Relaxed structures: WMo3Te8

One point defect at a time was put into WMo3Te8: Te vacancy (site 3 of 4); Te vacancy (site 4 of 4). The perfect cell has 24 atoms. Its lattice was held, and the atoms relaxed.

A neutral Te vacancy (site 3 of 4) in WMo3Te8 (Imm2), 24-atom cell, relaxed in r2SCAN+rVV10 (VASP):
23
Lattice="3.5466 0 -6.1428 3.5466 0 6.1428 -1.7733 -14.2045 -3.0714" pbc="T T T"
Te 1.773 -12.391 -7.164
Mo 1.774 -14.185 -5.112
Te 1.773 -8.905 -5.125
Te 1.774 -5.35 -5.079
Te -0.005 -12.387 -4.098
Te 3.552 -12.386 -4.098
Mo 3.623 -7.112 -4.141
Te 3.546 -1.776 -4.092
W 0.001 -14.186 -2.053
W 3.546 -14.185 -2.053
Te 0.036 -5.351 -2.069
Te 3.511 -5.352 -2.069
Te -0.004 -8.904 -2.047
Te 3.55 -8.904 -2.047
Te 1.773 -12.392 -1.016
Mo 5.32 -7.117 -1.024
Te 1.776 -1.785 -1.024
Te 5.318 -1.787 -1.023
Mo 1.773 -7.113 -0.936
Mo 1.773 -14.194 1.03
Te 1.773 -5.277 1.023
Mo 3.471 -7.111 2.002
Te 3.547 -1.78 2.048

A neutral Te vacancy (site 3 of 4) in WMo3Te8 (Imm2), 24-atom cell, relaxed in rev-vdW-DF2 (VASP):
23
Lattice="3.5348 0 -6.1227 3.5348 0 6.1227 -1.7674 -14.0743 -3.0613" pbc="T T T"
Te 1.768 -12.244 -7.139
Mo 1.768 -14.059 -5.096
Te 1.767 -8.853 -5.105
Te 1.768 -5.27 -5.063
Te -0.005 -12.242 -4.087
Te 3.54 -12.242 -4.087
Mo 3.622 -7.046 -4.133
Te 3.534 -1.802 -4.077
Te 0.034 -5.27 -2.061
Te 3.5 -5.271 -2.062
W 0.001 -14.061 -2.046
W 3.533 -14.06 -2.046
Te -0.002 -8.853 -2.041
Te 3.537 -8.854 -2.041
Te 1.767 -12.245 -1.01
Mo 5.302 -7.052 -1.021
Te 1.77 -1.81 -1.023
Te 5.3 -1.812 -1.021
Mo 1.767 -7.046 -0.922
Mo 1.767 -14.07 1.026
Te 1.767 -5.175 1.019
Mo 3.448 -7.045 1.99
Te 3.536 -1.807 2.043

A neutral Te vacancy (site 4 of 4) in WMo3Te8 (Imm2), 24-atom cell, relaxed in r2SCAN+rVV10 (VASP):
23
Lattice="3.5466 0 -6.1428 3.5466 0 6.1428 -1.7733 -14.2045 -3.0714" pbc="T T T"
Te 1.777 -12.41 -7.173
Te 1.768 -8.917 -5.118
Te 1.776 -5.319 -5.122
Mo 1.674 -14.189 -5.039
Te 3.547 -12.389 -4.087
Mo 3.546 -7.123 -4.098
Te 3.583 -1.735 -4.067
W 0 -14.199 -2.176
W 3.547 -14.186 -2.061
Te 0 -8.917 -2.055
Te 3.546 -8.919 -2.049
Te -0.002 -5.323 -2.047
Te 3.548 -5.327 -2.05
Te 5.32 -1.743 -1.067
Te 1.77 -12.411 -1.03
Mo 1.773 -7.121 -1.025
Mo 5.32 -7.123 -1.025
Te 1.774 -1.868 -1.026
Te 1.778 -8.916 1.024
Te 1.771 -5.322 1.022
Mo 1.873 -14.19 1.104
Mo 3.547 -7.113 2.046
Te 3.511 -1.735 2.076

A neutral Te vacancy (site 4 of 4) in WMo3Te8 (Imm2), 24-atom cell, relaxed in rev-vdW-DF2 (VASP):
23
Lattice="3.5348 0 -6.1227 3.5348 0 6.1227 -1.7674 -14.0743 -3.0613" pbc="T T T"
Te 1.772 -12.264 -7.144
Te 1.762 -8.866 -5.1
Te 1.77 -5.229 -5.105
Mo 1.658 -14.062 -5.016
Te 3.535 -12.245 -4.078
Mo 3.534 -7.053 -4.085
Te 3.572 -1.751 -4.054
W 0 -14.067 -2.187
W 3.535 -14.055 -2.054
Te 0.001 -8.865 -2.049
Te 3.534 -8.867 -2.042
Te -0.002 -5.234 -2.04
Te 3.537 -5.239 -2.043
Te 5.302 -1.761 -1.063
Te 1.763 -12.264 -1.021
Mo 1.767 -7.05 -1.021
Mo 5.303 -7.053 -1.02
Te 1.768 -1.908 -1.026
Te 1.773 -8.864 1.022
Te 1.765 -5.232 1.02
Mo 1.877 -14.063 1.106
Mo 3.536 -7.042 2.039
Te 3.498 -1.752 2.068
